Relaxed structures: Cu2CdGeSe4

In Cu2CdGeSe4, one Ge atom in 5 was replaced by Mg, Mo or Pd. All runs used one cell of 40 atoms, in which the atoms and the lattice relaxed.

Cu2CdGeSe4 (I-42m), relaxed in r2SCAN+D3(BJ)-ATM:
{"group": "I-42m", "cell": {"a": 5.751, "c": 11.024}, "sites": [["Cd", "2a", 0, 0, 0], ["Cu", "4d", 0, 0.5, 0.25], ["Ge", "2b", 0, 0, 0.5], ["Se", "8i", 0.2307, 0.2307, 0.3646]]}

Mg substituting for Ge in Cu2CdGeSe4 (I-42m), 1 in 5, relaxed in r2SCAN:
{"group": "I-4", "cell": {"a": 12.877, "c": 11.212}, "sites": [["Cd", "2a", 0, 0, 0], ["Cd", "8g", 0.0959, 0.7046, 0.5056], ["Cu", "2c", 0, 0.5, 0.25], ["Cu", "2d", 0, 0.5, 0.75], ["Cu", "8g", 0.0978, 0.2026, 0.7535], ["Cu", "8g", 0.1034, 0.2007, 0.2448], ["Ge", "8g", 0.1022, 0.6985, 0.0012], ["Mg", "2b", 0, 0, 0.5], ["Se", "8g", 0.0377, 0.349, 0.8694], ["Se", "8g", 0.0486, 0.8568, 0.6446], ["Se", "8g", 0.0545, 0.8377, 0.1345], ["Se", "8g", 0.0607, 0.3523, 0.3626], ["Se", "8g", 0.2426, 0.7427, 0.8681]]}

Mg substituting for Ge in Cu2CdGeSe4 (I-42m), 1 in 5, relaxed in PBEsol:
{"group": "I-4", "cell": {"a": 12.769, "c": 11.157}, "sites": [["Cd", "2a", 0, 0, 0], ["Cd", "8g", 0.0958, 0.7049, 0.5051], ["Cu", "2c", 0, 0.5, 0.25], ["Cu", "2d", 0, 0.5, 0.75], ["Cu", "8g", 0.0982, 0.2028, 0.7543], ["Cu", "8g", 0.1031, 0.2012, 0.2443], ["Ge", "8g", 0.1022, 0.6986, 0.001], ["Mg", "2b", 0, 0, 0.5], ["Se", "8g", 0.0394, 0.3495, 0.8678], ["Se", "8g", 0.0487, 0.8563, 0.6463], ["Se", "8g", 0.054, 0.839, 0.1363], ["Se", "8g", 0.0594, 0.3519, 0.3609], ["Se", "8g", 0.2431, 0.256, 0.6338]]}

Mg substituting for Ge in Cu2CdGeSe4 (I-42m), 1 in 5, relaxed in r2SCAN+D3(BJ)-ATM:
{"group": "I-4", "cell": {"a": 12.821, "c": 11.162}, "sites": [["Cd", "2a", 0, 0, 0], ["Cd", "8g", 0.0958, 0.7049, 0.5054], ["Cu", "2c", 0, 0.5, 0.25], ["Cu", "2d", 0, 0.5, 0.75], ["Cu", "8g", 0.0977, 0.2028, 0.7541], ["Cu", "8g", 0.1033, 0.2009, 0.2443], ["Ge", "8g", 0.1022, 0.6985, 0.0011], ["Mg", "2b", 0, 0, 0.5], ["Se", "8g", 0.0379, 0.3492, 0.8695], ["Se", "8g", 0.0485, 0.8571, 0.6449], ["Se", "8g", 0.0545, 0.8378, 0.1346], ["Se", "8g", 0.0606, 0.3523, 0.3623], ["Se", "8g", 0.2426, 0.2572, 0.6321]]}

Mo substituting for Ge in Cu2CdGeSe4 (I-42m), 1 in 5, spin-polarized, relaxed in r2SCAN:
{"group": "I-4", "cell": {"a": 12.915, "c": 11.1}, "sites": [["Cd", "2a", 0, 0, 0], ["Cd", "8g", 0.0991, 0.699, 0.5015], ["Cu", "2c", 0, 0.5, 0.25], ["Cu", "2d", 0, 0.5, 0.75], ["Cu", "8g", 0.0986, 0.2007, 0.7513], ["Cu", "8g", 0.1021, 0.2009, 0.2472], ["Ge", "8g", 0.1008, 0.7001, 0.001], ["Mo", "2b", 0, 0, 0.5], ["Se", "8g", 0.0372, 0.3465, 0.8655], ["Se", "8g", 0.0476, 0.8602, 0.6369], ["Se", "8g", 0.0538, 0.8385, 0.1356], ["Se", "8g", 0.0617, 0.3533, 0.3641], ["Se", "8g", 0.24, 0.7445, 0.8663]]}

Mo substituting for Ge in Cu2CdGeSe4 (I-42m), 1 in 5, spin-polarized, relaxed in PBEsol:
{"group": "I-4", "cell": {"a": 12.815, "c": 11.029}, "sites": [["Cd", "2a", 0, 0, 0], ["Cd", "8g", 0.0994, 0.6988, 0.5015], ["Cu", "2c", 0, 0.5, 0.25], ["Cu", "2d", 0, 0.5, 0.75], ["Cu", "8g", 0.0982, 0.2002, 0.7508], ["Cu", "8g", 0.1023, 0.2011, 0.2474], ["Ge", "8g", 0.1006, 0.7003, 0.001], ["Mo", "2b", 0, 0, 0.5], ["Se", "8g", 0.0386, 0.3466, 0.8632], ["Se", "8g", 0.0477, 0.8607, 0.6366], ["Se", "8g", 0.053, 0.84, 0.1377], ["Se", "8g", 0.0603, 0.3529, 0.3626], ["Se", "8g", 0.2412, 0.7446, 0.8644]]}

Mo substituting for Ge in Cu2CdGeSe4 (I-42m), 1 in 5, spin-polarized, relaxed in r2SCAN+D3(BJ)-ATM:
{"group": "I-4", "cell": {"a": 12.867, "c": 11.04}, "sites": [["Cd", "2a", 0, 0, 0], ["Cd", "8g", 0.099, 0.6989, 0.5016], ["Cu", "2c", 0, 0.5, 0.25], ["Cu", "2d", 0, 0.5, 0.75], ["Cu", "8g", 0.0985, 0.2007, 0.7514], ["Cu", "8g", 0.1022, 0.201, 0.247], ["Ge", "8g", 0.1009, 0.7001, 0.001], ["Mo", "2b", 0, 0, 0.5], ["Se", "8g", 0.0371, 0.3465, 0.8654], ["Se", "8g", 0.0478, 0.8601, 0.6373], ["Se", "8g", 0.0538, 0.8386, 0.1358], ["Se", "8g", 0.0616, 0.3533, 0.3639], ["Se", "8g", 0.2402, 0.7444, 0.8663]]}

Pd substituting for Ge in Cu2CdGeSe4 (I-42m), 1 in 5, relaxed in r2SCAN:
{"group": "I-4", "cell": {"a": 12.792, "c": 11.254}, "sites": [["Cd", "2a", 0, 0, 0], ["Cd", "8g", 0.0955, 0.7132, 0.5082], ["Cu", "2c", 0, 0.5, 0.25], ["Cu", "2d", 0, 0.5, 0.75], ["Cu", "8g", 0.0958, 0.2014, 0.7561], ["Cu", "8g", 0.1046, 0.202, 0.2426], ["Ge", "8g", 0.1005, 0.6963, 0], ["Pd", "2b", 0, 0, 0.5], ["Se", "8g", 0.0414, 0.3498, 0.8687], ["Se", "8g", 0.0463, 0.8676, 0.6489], ["Se", "8g", 0.0541, 0.8358, 0.132], ["Se", "8g", 0.0585, 0.3514, 0.3651], ["Se", "8g", 0.2408, 0.2579, 0.6326]]}

Pd substituting for Ge in Cu2CdGeSe4 (I-42m), 1 in 5, relaxed in PBEsol:
{"group": "I-4", "cell": {"a": 12.695, "c": 11.182}, "sites": [["Cd", "2a", 0, 0, 0], ["Cd", "8g", 0.0959, 0.7125, 0.5077], ["Cu", "2c", 0, 0.5, 0.25], ["Cu", "2d", 0, 0.5, 0.75], ["Cu", "8g", 0.0961, 0.2011, 0.7556], ["Cu", "8g", 0.1042, 0.202, 0.2431], ["Ge", "8g", 0.1004, 0.6966, 0.0001], ["Pd", "2b", 0, 0, 0.5], ["Se", "8g", 0.0428, 0.3499, 0.8667], ["Se", "8g", 0.0464, 0.8674, 0.6479], ["Se", "8g", 0.0535, 0.8374, 0.1343], ["Se", "8g", 0.0572, 0.351, 0.3634], ["Se", "8g", 0.2413, 0.2568, 0.6346]]}

Pd substituting for Ge in Cu2CdGeSe4 (I-42m), 1 in 5, relaxed in r2SCAN+D3(BJ)-ATM:
{"group": "I-4", "cell": {"a": 12.731, "c": 11.213}, "sites": [["Cd", "2a", 0, 0, 0], ["Cd", "8g", 0.0954, 0.7144, 0.5085], ["Cu", "2c", 0, 0.5, 0.25], ["Cu", "2d", 0, 0.5, 0.75], ["Cu", "8g", 0.0961, 0.2015, 0.757], ["Cu", "8g", 0.1045, 0.2025, 0.242], ["Ge", "8g", 0.1004, 0.6958, 0.9998], ["Pd", "2b", 0, 0, 0.5], ["Se", "8g", 0.0419, 0.3502, 0.869], ["Se", "8g", 0.0461, 0.8683, 0.6501], ["Se", "8g", 0.0541, 0.8355, 0.1317], ["Se", "8g", 0.0579, 0.3512, 0.3651], ["Se", "8g", 0.2404, 0.2578, 0.6327]]}
